Relaxed structures from a DFT study of interstitial Cl in GeO2 (P3121)

They can include metastable forms and reference structures, such as a clean host or a free molecule. Learned potentials proposed many of the starting structures, and made any amorphous part.

A periodic cell (ClGe24O48, charge +2, net moment 1 μB), relaxed in HSE06:
73
Lattice="-4.9875 -8.6387 0 -9.9751 0 0 0 0 -11.3487" pbc="T T T"
Ge -10.972 -1.783 -11.335
O -9.158 -4.735 -10.853
O -6.777 -0.419 -10.812
O -1.703 -0.325 -10.79
O -4.217 -4.875 -10.744
Cl -2.832 -3.923 -10.564
O -6.314 -3.06 -10.059
O -13.821 -7.445 -9.967
O -8.765 -7.333 -9.976
O -11.021 -2.95 -9.995
Ge -7.735 -8.607 -9.418
Ge -10.031 -4.338 -9.42
Ge -7.721 -0.039 -9.396
Ge -5.417 -4.281 -9.292
O -3.713 -1.336 -8.955
O -6.293 -5.685 -8.907
O -11.189 -5.541 -8.933
O -8.717 -1.36 -8.898
O -11.708 -8.172 -8.087
O -4.255 -3.881 -8.088
O -6.744 -8.249 -8.038
O -9.09 -3.945 -8.039
Ge -11.085 -6.641 -7.559
Ge -6.114 -6.735 -7.489
Ge -8.545 -2.385 -7.494
Ge -3.585 -2.341 -7.534
O -9.44 -6.886 -7.071
O -4.45 -6.897 -7.051
O -1.946 -2.64 -7.059
O -6.882 -2.613 -7.049
O -11.942 -5.988 -6.199
O -9.432 -1.757 -6.151
O -4.42 -1.699 -6.165
O -6.959 -6.034 -6.149
Ge -8.615 -6.262 -5.667
Ge -13.574 -6.249 -5.666
Ge -11.085 -1.983 -5.665
Ge -6.062 -1.944 -5.655
O -6.716 -0.4 -5.223
O -1.724 -0.425 -5.196
O -9.231 -4.73 -5.135
O -4.229 -4.716 -5.144
O -8.767 -7.358 -4.319
O -13.707 -7.321 -4.304
O -11.261 -3.018 -4.272
O -6.209 -2.98 -4.263
Ge -10.245 -4.34 -3.778
Ge -5.22 -4.322 -3.772
Ge -7.704 -0.01 -3.847
Ge -2.729 -0.01 -3.844
O -8.726 -1.331 -3.369
O -6.271 -5.614 -3.278
O -3.71 -1.347 -3.309
O -11.27 -5.636 -3.241
O -11.686 -8.299 -2.458
O -6.771 -8.264 -2.428
O -9.299 -3.897 -2.376
O -4.244 -3.917 -2.361
Ge -8.592 -2.369 -1.993
Ge -11.069 -6.766 -1.94
Ge -6.177 -6.712 -1.944
Ge -3.695 -2.338 -1.913
O -4.52 -6.991 -1.465
O -9.433 -6.934 -1.395
O -6.981 -2.622 -1.409
O -2.079 -2.649 -1.148
O -9.425 -1.571 -0.656
O -11.978 -6.236 -0.524
O -6.933 -6.072 -0.513
O -4.526 -1.685 -0.536
Ge -13.597 -6.586 -0.084
Ge -8.585 -6.298 -0.018
Ge -6.173 -1.926 -0.045

A periodic cell (ClGe24O48, charge +1), relaxed in HSE06:
73
Lattice="-4.9875 -8.6387 0 -9.9751 0 0 0 0 -11.3487" pbc="T T T"
O -9.151 -4.75 -10.85
O -6.708 -0.427 -10.836
O -1.705 -0.375 -10.795
O -4.333 -4.867 -10.748
Cl -2.778 -3.852 -10.411
O -11.078 -2.992 -10.061
O -13.752 -7.414 -9.956
O -8.744 -7.359 -9.97
O -6.293 -3.032 -10.02
Ge -10.053 -4.371 -9.431
Ge -7.682 -0.046 -9.444
Ge -2.737 -0.013 -9.423
Ge -5.402 -4.332 -9.345
O -6.369 -5.672 -8.893
O -11.119 -5.636 -8.934
O -8.708 -1.347 -8.934
O -3.76 -1.325 -8.932
O -6.723 -8.271 -8.053
O -11.689 -8.23 -8.088
O -9.142 -3.912 -8.051
O -4.401 -3.897 -8.001
Ge -11.064 -6.703 -7.549
Ge -6.134 -6.735 -7.506
Ge -8.573 -2.354 -7.52
Ge -3.657 -2.377 -7.544
O -4.466 -6.884 -7.064
O -2.002 -2.65 -7.083
O -9.427 -6.927 -7.029
O -6.936 -2.598 -7.013
O -11.945 -6.028 -6.212
O -9.489 -1.719 -6.196
O -4.45 -1.692 -6.162
O -6.953 -6.07 -6.129
Ge -13.584 -6.253 -5.68
Ge -1.159 -1.982 -5.701
Ge -8.609 -6.264 -5.641
Ge -6.085 -1.943 -5.637
O -6.721 -0.396 -5.184
O -1.773 -0.436 -5.196
O -9.221 -4.722 -5.137
O -4.199 -4.715 -5.134
O -13.736 -7.331 -4.32
O -8.77 -7.334 -4.28
O -11.274 -3.039 -4.324
O -6.212 -3.002 -4.264
Ge -12.71 -8.637 -3.82
Ge -10.234 -4.317 -3.778
Ge -5.181 -4.306 -3.756
Ge -2.757 -0.018 -3.825
O -6.232 -5.597 -3.257
O -8.721 -1.331 -3.329
O -3.787 -1.314 -3.305
O -11.246 -5.627 -3.249
O -11.723 -8.261 -2.434
O -6.76 -8.245 -2.445
O -9.262 -3.89 -2.391
O -4.181 -3.908 -2.374
Ge -11.101 -6.73 -1.914
Ge -6.148 -6.71 -1.934
Ge -8.556 -2.371 -1.95
Ge -3.588 -2.336 -1.919
O -1.901 -2.45 -1.459
O -4.515 -7.009 -1.405
O -9.467 -6.945 -1.371
O -6.93 -2.631 -1.407
O -9.356 -1.635 -0.563
O -12.004 -6.154 -0.531
O -6.948 -6.083 -0.52
O -4.451 -1.715 -0.535
Ge -11.002 -1.805 -0.11
Ge -13.628 -6.453 -0.032
Ge -8.589 -6.321 -0.011
Ge -6.096 -1.953 -0.04

A periodic cell (ClGe24O48, net moment 1 μB), relaxed in HSE06:
73
Lattice="-4.9875 -8.6387 0 -9.9751 0 0 0 0 -11.3487" pbc="T T T"
Ge -13.657 -6.444 -11.305
Ge -8.59 -6.249 -11.293
Ge -6.116 -2.027 -11.325
Ge -1.05 -1.813 -11.291
O -4.223 -4.88 -10.786
O -6.749 -0.513 -10.784
O -9.149 -4.704 -10.734
O -1.633 -0.282 -10.726
O -8.756 -7.345 -9.95
O -6.221 -3.105 -9.969
O -13.837 -7.489 -9.934
O -11.134 -2.83 -9.869
Ge -7.707 -8.614 -9.399
Ge -5.201 -4.397 -9.429
Ge -10.213 -4.25 -9.431
Ge -7.726 -0.075 -9.42
O -11.281 -5.551 -8.974
O -3.701 -1.339 -8.955
O -6.239 -5.676 -8.891
O -8.728 -1.37 -8.865
O -11.705 -8.191 -8.105
O -4.203 -3.935 -8.079
O -6.787 -8.234 -7.972
O -9.26 -3.941 -8.006
Ge -11.12 -6.634 -7.612
Ge -3.591 -2.39 -7.57
Ge -6.109 -6.711 -7.499
Ge -8.619 -2.418 -7.484
O -9.473 -6.862 -7.105
O -4.469 -6.943 -6.991
O -6.961 -2.65 -7.031
O -1.975 -2.642 -6.991
O -11.957 -6.003 -6.22
O -6.966 -6.02 -6.154
O -4.462 -1.704 -6.226
O -9.468 -1.759 -6.117
Ge -8.634 -6.229 -5.72
Ge -6.097 -1.935 -5.702
Ge -13.573 -6.256 -5.647
Ge -11.113 -2.001 -5.605
O -9.246 -4.7 -5.183
O -6.777 -0.409 -5.242
O -4.226 -4.717 -5.143
O -1.726 -0.444 -5.109
O -8.777 -7.307 -4.365
O -13.681 -7.309 -4.262
O -6.222 -2.952 -4.297
O -11.274 -3.081 -4.24
Ge -7.747 -8.579 -3.805
Ge -10.209 -4.379 -3.767
Ge -5.199 -4.25 -3.775
Ge -7.704 -0.028 -3.818
O -11.141 -5.794 -3.334
O -8.741 -1.305 -3.264
O -3.852 -1.193 -3.291
O -6.237 -5.526 -3.232
O -11.615 -8.352 -2.486
O -9.153 -3.929 -2.458
O -6.796 -8.12 -2.432
O -4.193 -3.792 -2.43
Ge -11.042 -6.818 -1.918
Ge -6.144 -6.618 -1.887
Ge -8.575 -2.387 -1.909
Ge -3.649 -2.226 -1.913
O -1.951 -2.042 -1.465
O -4.504 -6.935 -1.4
O -6.941 -2.649 -1.378
O -9.41 -6.893 -1.345
Cl -11.731 -4.312 -0.919
O -6.955 -5.998 -0.477
O -9.389 -1.734 -0.507
O -4.472 -1.74 -0.466
O -11.959 -6.586 -0.409

A periodic cell (ClGe24O48, charge -1), relaxed in HSE06:
73
Lattice="-4.9875 -8.6387 0 -9.9751 0 0 0 0 -11.3487" pbc="T T T"
Ge -13.701 -6.542 -11.339
Ge -6.049 -2.066 -11.335
Ge -8.579 -6.214 -11.223
O -4.255 -4.97 -10.818
O -6.682 -0.56 -10.781
O -1.69 -0.381 -10.836
O -8.943 -4.683 -10.507
O -8.754 -7.411 -9.97
O -6.167 -3.135 -9.973
O -13.864 -7.572 -9.947
O -10.954 -2.599 -9.684
Ge -2.696 -0.057 -9.477
Ge -5.196 -4.464 -9.448
Ge -10.244 -4.178 -9.434
Ge -7.69 -0.107 -9.447
O -11.31 -5.51 -8.998
O -3.714 -1.389 -8.993
O -6.251 -5.72 -8.893
O -8.6 -1.432 -8.846
O -11.688 -8.162 -8.142
O -4.194 -3.99 -8.098
O -6.792 -8.291 -8.02
O -9.36 -3.954 -7.912
Ge -11.132 -6.596 -7.655
Ge -3.611 -2.425 -7.605
Ge -6.15 -6.767 -7.507
Ge -8.645 -2.456 -7.456
O -9.49 -6.821 -7.134
O -4.508 -6.97 -6.981
O -2.022 -2.67 -6.964
O -7.012 -2.773 -6.941
O -4.505 -1.715 -6.288
O -7.004 -6.069 -6.158
O -11.972 -6.016 -6.236
O -9.506 -1.695 -6.139
Ge -3.616 -6.258 -5.666
Ge -8.683 -6.203 -5.732
Ge -6.111 -1.968 -5.698
Ge -1.17 -1.958 -5.628
O -6.809 -0.431 -5.302
O -4.253 -4.721 -5.168
O -9.271 -4.687 -5.137
O -1.789 -0.406 -5.144
O -8.891 -7.309 -4.409
O -13.651 -7.293 -4.266
O -11.281 -3.025 -4.257
O -6.163 -2.923 -4.248
Ge -12.632 -8.637 -3.838
Ge -7.843 -8.57 -3.848
Ge -10.233 -4.307 -3.728
Ge -5.146 -4.236 -3.748
O -3.919 -1.208 -3.351
O -11.261 -5.605 -3.185
O -6.231 -5.471 -3.21
O -8.668 -1.265 -3.247
O -11.455 -8.287 -2.612
O -6.94 -8.027 -2.488
O -9.145 -3.873 -2.452
O -4.062 -3.819 -2.455
Ge -3.557 -2.214 -1.967
Ge -11.068 -6.755 -1.879
Ge -6.199 -6.603 -1.894
Ge -8.549 -2.345 -1.882
O -1.904 -1.891 -1.641
O -4.574 -7 -1.433
O -6.91 -2.656 -1.381
O -9.435 -6.747 -1.303
O -12.056 -6.757 -0.455
O -6.95 -5.995 -0.452
O -4.415 -1.801 -0.502
O -9.388 -1.714 -0.507
Cl -11.49 -4.221 -0.419
Ge -11.066 -1.97 -0.031

A periodic cell (ClGe24O48, charge +5), relaxed in HSE06:
73
Lattice="-4.9875 -8.6387 0 -9.9751 0 0 0 0 -11.3487" pbc="T T T"
Ge -8.271 -6.258 -11.303
Ge -6.008 -1.939 -11.317
Ge -4.843 -6.858 -10.983
O -8.567 -4.579 -10.955
O -6.798 -0.488 -10.751
O -1.651 -0.396 -10.79
O -4.34 -5.206 -10.577
Cl -12.173 -4.881 -10.516
O -10.814 -3.103 -10.242
O -8.705 -7.33 -10.033
O -6.25 -3.117 -10.027
O -14.21 -7.896 -9.754
Ge -9.193 -3.546 -9.723
Ge -2.81 -0.085 -9.492
Ge -7.911 -0.374 -9.443
O -11.83 -5.559 -9.332
Ge -5.341 -4.394 -9.318
O -3.818 -1.429 -9.076
O -6.309 -5.804 -8.954
O -8.611 -1.979 -8.966
O -6.897 -8.343 -8.051
O -9.214 -4.227 -8.106
O -12.026 -8.578 -8.012
O -4.331 -3.944 -8.005
Ge -3.738 -2.355 -7.597
Ge -6.323 -6.814 -7.492
Ge -8.731 -2.859 -7.129
O -2.106 -2.599 -7.081
O -9.792 -7.19 -6.793
O -4.748 -6.983 -6.808
O -7.06 -2.834 -6.767
Ge -11.475 -7.595 -6.739
O -7.262 -6.018 -6.257
O -9.608 -1.674 -6.255
O -4.619 -1.552 -6.316
O -12.218 -6.145 -6.192
Ge -8.889 -6.133 -5.76
Ge -1.316 -1.794 -5.777
Ge -3.882 -6.118 -5.584
Ge -6.148 -1.913 -5.616
O -9.343 -4.465 -5.409
O -2 -0.243 -5.36
O -6.788 -0.194 -5.33
O -4.413 -4.533 -5.158
O -11.34 -2.74 -4.303
O -13.783 -7.08 -4.089
O -8.878 -7.118 -4.138
O -6.215 -2.709 -4.091
Ge -10.201 -3.964 -3.895
Ge -7.735 -8.553 -3.844
Ge -12.636 -8.326 -3.72
Ge -5.237 -4.098 -3.676
O -10.979 -5.44 -3.383
O -8.55 -1.058 -3.257
O -6.22 -5.458 -3.165
O -3.829 -1.079 -3.185
O -11.286 -8.05 -2.659
Ge -10.117 -6.78 -2.738
O -6.54 -8.223 -2.642
O -9.067 -3.671 -2.627
O -4.153 -3.781 -2.372
Ge -5.787 -6.766 -2.151
Ge -8.4 -2.216 -1.965
Ge -3.582 -2.223 -1.881
O -9.001 -6.737 -1.451
O -6.806 -2.545 -1.392
O -1.916 -2.502 -1.444
O -4.309 -7.139 -1.282
O -9.298 -1.639 -0.554
O -6.51 -6.437 -0.407
O -11.759 -5.5 -0.362
O -4.359 -1.669 -0.419
Ge -10.977 -1.836 -0.15

A periodic cell (ClGe24O48, charge +5), relaxed in DD-RSH-CAM:
73
Lattice="-4.9875 -8.6387 0 -9.9751 0 0 0 0 -11.3487" pbc="T T T"
O -9.208 -5.272 -10.753
O -3.751 -4.515 -10.829
O -6.665 -0.368 -10.831
O -1.387 -0.74 -10.638
Ge -10.847 -5.116 -10.367
O -11.19 -3.458 -10.26
O -13.842 -7.31 -10.246
O -8.585 -7.825 -10.095
O -5.962 -2.936 -10.042
Ge -7.965 -0.034 -9.787
Ge -4.312 -3.348 -9.736
Ge -2.564 -0.383 -9.481
O -11.485 -6.035 -9.092
O -8.772 -1.379 -9.052
O -6.648 -5.577 -9.042
O -3.481 -1.865 -9.015
Cl -7.068 -4.509 -8.295
O -8.403 -4.215 -8.272
O -4.277 -3.936 -8.083
O -12.388 -8.302 -8.035
O -1.9 -0.034 -7.944
Ge -11.517 -6.793 -7.56
Ge -8.269 -1.199 -7.407
Ge -3.538 -2.601 -7.271
O -9.968 -7.119 -6.943
O -7 -2.219 -6.905
O -1.912 -2.718 -6.816
O -4.883 -7.092 -6.727
Ge -6.463 -7.686 -6.632
O -7.461 -6.32 -6.385
O -12.396 -5.92 -6.413
O -9.527 -1.216 -6.269
O -4.422 -1.638 -6.184
Ge -9.051 -6.392 -5.679
Ge -3.896 -6.205 -5.601
Ge -10.976 -1.881 -5.634
Ge -6.026 -1.733 -5.534
O -9.504 -4.805 -5.263
O -1.787 -0.261 -5.268
O -4.48 -4.65 -5.193
O -6.735 -0.218 -5.108
O -8.906 -7.389 -4.286
O -13.744 -7.194 -4.211
O -10.97 -2.765 -4.198
O -6.196 -2.797 -4.224
Ge -10.127 -4.214 -3.762
Ge -12.718 -8.474 -3.724
Ge -7.75 -8.505 -3.713
Ge -5.26 -4.147 -3.726
O -6.298 -5.4 -3.19
O -8.654 -1.191 -3.246
O -3.61 -1.233 -3.185
O -11.135 -5.438 -3.095
O -6.547 -8.057 -2.606
O -8.967 -3.866 -2.559
O -4.15 -3.801 -2.466
O -11.789 -8.046 -2.339
Ge -6.012 -6.553 -1.962
Ge -8.432 -2.342 -1.995
Ge -10.929 -6.65 -1.923
Ge -3.474 -2.352 -1.877
O -4.342 -6.555 -1.516
O -6.796 -2.482 -1.469
O -9.375 -7.14 -1.411
O -1.841 -2.575 -1.435
O -6.847 -6.288 -0.476
O -9.25 -1.923 -0.525
O -11.757 -5.977 -0.4
O -4.319 -1.88 -0.391
Ge -3.578 -6.106 -0.082
Ge -10.871 -2.187 -0.057
Ge -6.046 -1.862 -0.087
Ge -8.443 -6.683 -0.033

A periodic cell (ClGe24O48, charge +4, net moment 1 μB), relaxed in DD-RSH-CAM:
73
Lattice="-4.9875 -8.6387 0 -9.9751 0 0 0 0 -11.3487" pbc="T T T"
O -6.62 -0.323 -10.879
O -9.186 -5.291 -10.756
O -3.73 -4.53 -10.748
O -1.396 -0.749 -10.621
Ge -10.812 -5.113 -10.336
O -11.146 -3.455 -10.261
O -8.668 -7.909 -10.153
O -13.811 -7.337 -10.249
O -5.882 -2.859 -10.158
Ge -7.904 -0.048 -9.803
Ge -4.38 -3.435 -9.629
Ge -2.608 -0.406 -9.494
O -11.471 -6.045 -9.082
O -8.723 -1.395 -9.086
O -3.485 -1.912 -9.01
O -6.88 -5.975 -8.744
Cl -7.407 -4.664 -8.428
O -12.334 -8.328 -8.052
O -8.786 -4.621 -8.029
O -4.287 -3.949 -7.981
O -1.999 -0.055 -7.933
Ge -11.482 -6.811 -7.552
Ge -8.233 -1.245 -7.439
Ge -3.524 -2.573 -7.254
O -9.947 -7.144 -6.904
O -6.966 -2.237 -6.91
O -4.873 -7.091 -6.797
O -1.9 -2.704 -6.797
Ge -6.492 -7.585 -6.746
O -12.388 -5.952 -6.414
O -9.487 -1.22 -6.301
O -4.41 -1.6 -6.182
O -7.424 -6.313 -6.14
Ge -10.955 -1.821 -5.653
Ge -9.068 -6.37 -5.635
Ge -3.917 -6.211 -5.646
Ge -6.016 -1.734 -5.542
O -1.749 -0.203 -5.329
O -9.563 -4.798 -5.221
O -4.465 -4.66 -5.18
O -6.731 -0.22 -5.115
O -8.97 -7.395 -4.244
O -13.766 -7.198 -4.249
O -6.163 -2.782 -4.218
O -10.937 -2.691 -4.202
Ge -7.713 -8.464 -3.8
Ge -12.715 -8.45 -3.745
Ge -10.143 -4.154 -3.737
Ge -5.236 -4.139 -3.718
O -3.474 -1.276 -3.35
O -8.643 -1.158 -3.236
O -6.294 -5.35 -3.132
O -11.168 -5.352 -3.042
O -6.536 -8.028 -2.651
O -8.965 -3.824 -2.545
O -4.113 -3.769 -2.475
O -11.79 -7.991 -2.366
Ge -6.006 -6.548 -1.951
Ge -8.411 -2.305 -1.982
Ge -3.407 -2.299 -1.97
Ge -10.928 -6.606 -1.92
O -4.336 -6.521 -1.495
O -6.771 -2.435 -1.493
O -9.372 -7.095 -1.431
O -1.799 -2.571 -1.45
O -4.264 -1.642 -0.599
O -6.835 -6.355 -0.455
O -9.24 -1.874 -0.523
O -11.745 -5.962 -0.377
Ge -5.933 -1.78 -0.173
Ge -3.564 -6.104 -0.052
Ge -10.855 -2.179 -0.055
Ge -8.441 -6.713 -0.027

A periodic cell (ClGe24O48, charge +3), relaxed in DD-RSH-CAM:
73
Lattice="-4.9875 -8.6387 0 -9.9751 0 0 0 0 -11.3487" pbc="T T T"
Ge -6.116 -2.029 -11.316
Ge -3.845 -6.404 -11.184
O -8.994 -4.734 -10.903
O -6.863 -0.567 -10.79
O -1.669 -0.418 -10.834
O -4.318 -4.867 -10.663
Cl -11.106 -6.679 -10.404
O -11.081 -3.017 -10.144
O -8.546 -7.3 -10.019
O -6.286 -3.08 -9.973
O -13.847 -7.534 -9.905
Ge -9.985 -4.193 -9.623
Ge -2.665 -0.038 -9.492
Ge -5.321 -4.35 -9.358
Ge -7.858 -0.217 -9.437
O -11.07 -5.621 -9.284
O -3.733 -1.291 -9.011
O -8.845 -1.497 -8.912
O -6.332 -5.621 -8.814
O -11.788 -8.427 -8.126
O -6.756 -8.265 -8.084
O -9.324 -3.983 -8.071
O -4.337 -3.848 -8.048
Ge -3.69 -2.32 -7.639
Ge -6.245 -6.74 -7.513
Ge -8.756 -2.463 -7.489
O -7.14 -2.679 -6.959
O -2.103 -2.542 -7.041
O -4.666 -6.911 -6.881
Ge -11.367 -7.63 -6.706
O -9.706 -7.259 -6.651
O -4.622 -1.622 -6.352
O -12.146 -6.225 -6.164
O -7.178 -6.18 -6.168
O -9.601 -1.72 -6.2
Ge -6.165 -1.996 -5.755
Ge -1.266 -1.873 -5.716
Ge -8.769 -6.255 -5.628
Ge -3.804 -6.187 -5.601
O -6.782 -0.287 -5.417
O -9.294 -4.69 -5.23
O -1.928 -0.364 -5.185
O -4.305 -4.631 -5.125
O -11.292 -2.908 -4.333
O -6.202 -2.83 -4.274
O -13.735 -7.253 -4.229
O -8.828 -7.229 -4.043
Ge -10.195 -4.119 -3.858
Ge -12.642 -8.491 -3.832
Ge -7.656 -8.617 -3.705
Ge -5.227 -4.157 -3.743
O -10.978 -5.552 -3.295
O -6.178 -5.502 -3.259
O -8.515 -1.192 -3.29
O -3.764 -1.126 -3.106
O -11.304 -8.182 -2.808
Ge -10.151 -6.93 -2.753
O -9.137 -3.734 -2.578
O -6.576 -8.113 -2.502
O -4.229 -3.767 -2.417
Ge -5.956 -6.606 -1.97
Ge -8.496 -2.281 -1.946
Ge -3.627 -2.283 -1.818
O -4.356 -6.872 -1.388
O -6.92 -2.601 -1.375
O -1.98 -2.489 -1.41
O -9.251 -6.964 -1.333
O -9.421 -1.648 -0.643
O -6.749 -6.048 -0.547
O -4.497 -1.731 -0.447
O -12.04 -6.177 -0.172
Ge -11.028 -1.888 -0.1
Ge -8.351 -6.263 -0.023

A periodic cell (ClGe24O48, charge +2, net moment 1 μB), relaxed in DD-RSH-CAM:
73
Lattice="-4.9875 -8.6387 0 -9.9751 0 0 0 0 -11.3487" pbc="T T T"
Ge -10.942 -1.794 -11.275
O -9.175 -4.781 -10.833
O -6.789 -0.455 -10.796
O -1.723 -0.377 -10.774
O -4.237 -4.879 -10.73
Cl -2.883 -3.928 -10.576
O -6.271 -3.06 -10.06
O -13.776 -7.442 -9.995
O -8.729 -7.358 -9.999
O -10.939 -2.937 -9.989
Ge -7.724 -8.612 -9.42
Ge -10.018 -4.329 -9.42
Ge -7.701 -0.017 -9.403
Ge -5.407 -4.273 -9.281
O -6.278 -5.649 -8.875
O -11.128 -5.515 -8.89
O -8.671 -1.312 -8.863
O -3.672 -1.322 -8.929
O -6.739 -8.203 -8.08
O -11.697 -8.118 -8.131
O -9.033 -3.906 -8.102
O -4.281 -3.841 -8.094
Ge -11.084 -6.623 -7.562
Ge -6.132 -6.716 -7.496
Ge -8.538 -2.373 -7.51
Ge -3.596 -2.34 -7.542
O -9.481 -6.885 -7.028
O -4.498 -6.861 -7.03
O -6.91 -2.58 -7.013
O -1.988 -2.627 -7.037
O -6.999 -6.08 -6.169
O -11.986 -6.009 -6.24
O -9.466 -1.81 -6.193
O -4.445 -1.711 -6.2
Ge -13.582 -6.267 -5.678
Ge -8.623 -6.303 -5.659
Ge -11.088 -2.014 -5.681
Ge -6.053 -1.95 -5.655
O -1.71 -0.488 -5.168
O -6.687 -0.435 -5.182
O -9.224 -4.803 -5.097
O -4.219 -4.771 -5.102
O -13.668 -7.354 -4.353
O -8.727 -7.413 -4.348
O -11.219 -3.058 -4.319
O -6.142 -2.992 -4.289
Ge -7.678 -0.005 -3.851
Ge -10.224 -4.348 -3.783
Ge -5.206 -4.332 -3.775
Ge -2.695 -0.028 -3.847
O -8.661 -1.321 -3.36
O -3.636 -1.351 -3.266
O -11.227 -5.615 -3.211
O -6.244 -5.588 -3.244
O -11.705 -8.242 -2.475
O -6.763 -8.217 -2.466
O -4.255 -3.892 -2.38
O -9.3 -3.847 -2.416
Ge -8.598 -2.351 -2.004
Ge -11.093 -6.741 -1.928
Ge -6.191 -6.696 -1.943
Ge -3.735 -2.342 -1.907
O -4.573 -6.965 -1.415
O -7.031 -2.601 -1.363
O -9.496 -6.926 -1.349
O -2.1 -2.628 -1.12
O -9.49 -1.569 -0.731
O -12.04 -6.215 -0.569
O -4.573 -1.716 -0.562
O -6.992 -6.106 -0.544
Ge -13.622 -6.557 -0.079
Ge -8.61 -6.314 -0.013
Ge -6.191 -1.94 -0.03

A periodic cell (ClGe24O48, charge +1), relaxed in DD-RSH-CAM:
73
Lattice="-4.9875 -8.6387 0 -9.9751 0 0 0 0 -11.3487" pbc="T T T"
O -9.147 -4.796 -10.817
O -6.707 -0.478 -10.803
O -1.696 -0.431 -10.753
O -4.305 -4.91 -10.689
Cl -2.754 -3.9 -10.411
O -6.251 -3.067 -10.062
O -11.053 -3.036 -10.118
O -13.714 -7.439 -9.989
O -8.701 -7.385 -10.003
Ge -10.041 -4.364 -9.437
Ge -7.664 -0.041 -9.445
Ge -2.719 -0.014 -9.423
Ge -5.378 -4.331 -9.346
O -11.076 -5.605 -8.898
O -6.327 -5.649 -8.869
O -8.664 -1.315 -8.897
O -3.71 -1.312 -8.906
O -11.685 -8.177 -8.124
O -6.731 -8.219 -8.08
O -9.142 -3.852 -8.095
O -4.4 -3.851 -8.031
Ge -11.074 -6.682 -7.551
Ge -6.148 -6.715 -7.51
Ge -3.664 -2.365 -7.545
Ge -8.581 -2.334 -7.517
O -9.472 -6.903 -6.998
O -4.514 -6.861 -7.032
O -6.978 -2.576 -6.978
O -2.042 -2.627 -7.048
O -7.001 -6.089 -6.164
O -11.992 -6.05 -6.248
O -9.53 -1.743 -6.226
O -4.491 -1.714 -6.196
Ge -3.621 -6.269 -5.683
Ge -1.168 -1.997 -5.699
Ge -8.622 -6.281 -5.641
Ge -6.092 -1.959 -5.637
O -1.776 -0.484 -5.166
O -6.718 -0.443 -5.151
O -9.224 -4.772 -5.104
O -4.203 -4.765 -5.105
O -13.691 -7.354 -4.353
O -11.228 -3.06 -4.353
O -8.73 -7.36 -4.313
O -6.168 -3.023 -4.293
Ge -12.689 -8.634 -3.82
Ge -10.214 -4.314 -3.775
Ge -5.163 -4.306 -3.758
Ge -2.741 -0.019 -3.826
O -8.681 -1.3 -3.294
O -3.748 -1.289 -3.27
O -11.204 -5.598 -3.214
O -6.191 -5.573 -3.228
O -11.72 -8.209 -2.466
O -6.757 -8.197 -2.48
O -4.18 -3.862 -2.408
O -9.258 -3.838 -2.424
Ge -11.112 -6.71 -1.913
Ge -6.161 -6.692 -1.938
Ge -8.567 -2.349 -1.947
Ge -3.595 -2.325 -1.917
O -4.567 -6.975 -1.362
O -6.971 -2.599 -1.38
O -1.943 -2.429 -1.428
O -9.514 -6.923 -1.334
O -12.05 -6.175 -0.566
O -6.996 -6.106 -0.557
O -4.488 -1.753 -0.56
O -9.398 -1.659 -0.588
Ge -11.014 -1.828 -0.108
Ge -13.639 -6.46 -0.027
Ge -8.602 -6.335 -0.01
Ge -6.105 -1.97 -0.04

A periodic cell (ClGe24O48, net moment 1 μB), relaxed in DD-RSH-CAM:
73
Lattice="-4.9875 -8.6387 0 -9.9751 0 0 0 0 -11.3487" pbc="T T T"
Ge -13.658 -6.467 -11.32
Ge -8.603 -6.263 -11.293
Ge -6.135 -2.035 -11.327
Ge -1.057 -1.81 -11.287
O -4.209 -4.936 -10.76
O -9.171 -4.754 -10.715
O -6.761 -0.557 -10.745
O -1.613 -0.308 -10.691
O -13.802 -7.518 -9.976
O -8.706 -7.362 -9.976
O -6.18 -3.134 -10.015
O -11.089 -2.848 -9.906
Ge -7.678 -8.604 -9.395
Ge -5.173 -4.394 -9.446
Ge -10.201 -4.249 -9.434
Ge -7.718 -0.071 -9.411
O -6.19 -5.641 -8.868
O -11.246 -5.525 -8.942
O -3.65 -1.307 -8.925
O -8.696 -1.339 -8.82
O -11.712 -8.137 -8.138
O -4.196 -3.883 -8.127
O -6.779 -8.171 -8
O -9.258 -3.896 -8.04
Ge -11.13 -6.615 -7.611
Ge -3.595 -2.374 -7.577
Ge -6.112 -6.675 -7.501
Ge -8.63 -2.406 -7.48
O -9.513 -6.834 -7.08
O -7.005 -2.645 -6.995
O -2.016 -2.617 -6.963
O -4.511 -6.914 -6.95
O -4.507 -1.736 -6.267
O -11.997 -6.026 -6.248
O -7.008 -6.022 -6.193
O -9.509 -1.789 -6.141
Ge -8.642 -6.241 -5.726
Ge -6.103 -1.972 -5.701
Ge -13.577 -6.275 -5.639
Ge -11.123 -2.018 -5.606
O -9.247 -4.747 -5.152
O -6.771 -0.473 -5.214
O -4.213 -4.769 -5.092
O -1.734 -0.497 -5.077
O -8.737 -7.332 -4.407
O -13.627 -7.342 -4.292
O -11.237 -3.106 -4.272
O -6.174 -2.989 -4.322
Ge -7.735 -8.58 -3.811
Ge -10.199 -4.383 -3.767
Ge -5.169 -4.254 -3.76
Ge -7.673 -0.04 -3.82
O -11.099 -5.777 -3.296
O -6.19 -5.5 -3.186
O -8.693 -1.287 -3.237
O -3.82 -1.156 -3.249
O -11.587 -8.328 -2.523
O -6.797 -8.077 -2.471
O -9.176 -3.882 -2.48
O -4.182 -3.73 -2.455
Ge -11.045 -6.824 -1.922
Ge -6.155 -6.61 -1.884
Ge -8.592 -2.376 -1.911
Ge -3.66 -2.196 -1.897
O -4.551 -6.931 -1.369
O -2.004 -2.052 -1.39
O -9.451 -6.889 -1.307
O -6.991 -2.623 -1.347
Cl -11.758 -4.314 -0.917
O -12.003 -6.583 -0.482
O -7.001 -6.023 -0.509
O -9.436 -1.742 -0.547
O -4.529 -1.736 -0.498
